Crystal record: AlB6N6As (Fmm2)

This crystal was modelled from AlB6N6P (Fmm2; itself made from BN by substitution) by replacing P by As.

PBE+D3(BJ): plane-wave DFT (VASP), gave the structure

Computing times, on virtual CPUs of a shared server
Method | k-points | One run
PBE+D3(BJ) (VASP) | 13×13×13 | 3.6 min on 12 CPUs
r2SCAN+D3(BJ) (VASP) | 13×13×13 | 30 min on 12 CPUs
One run is the wall time to compute the 14-atom cell from scratch, at fixed geometry with those k-points, plus any analysis of its bands, orbitals and charges, which differs between methods.

A machine-learned potential finds that this structure, once disturbed, distorts and gains at least 229 meV per atom. The density of states is a broadened average over interpolated bands, and can be 20% or more from the value at the Fermi level itself.

The crystal is orthorhombic (Fmm2). Its primitive cell in fractional coordinates:
a, b, c = 2.649, 3.624, 16.916 Å; α, β, γ = 88.36°, 94.49°, 111.44°
B 0.9994 0 0.9988
B 0.563 0 0.1259
B 0.1262 0 0.2523
B 0.7239 0 0.4478
B 0.2867 0 0.5735
B 0.4356 0 0.8712
N 0.084 0 0.1681
N 0.2434 0 0.4867
N 0.8071 0 0.6142
N 0.3934 0 0.7868
N 0.9569 0 0.9137
N 0.5205 0 0.0409
Al 0.8609 0 0.7219
As 0.6658 0 0.3316

Method | Formation energy (eV/atom) | Volume per atom (Å³) | Density of states within 0.4 eV of E_F (states/eV per atom)
PBE+D3(BJ) | −0.686 | 10.76 | 0.08

It has no band gap in PBE+D3(BJ), and the states at the Fermi level are mainly B p and As p.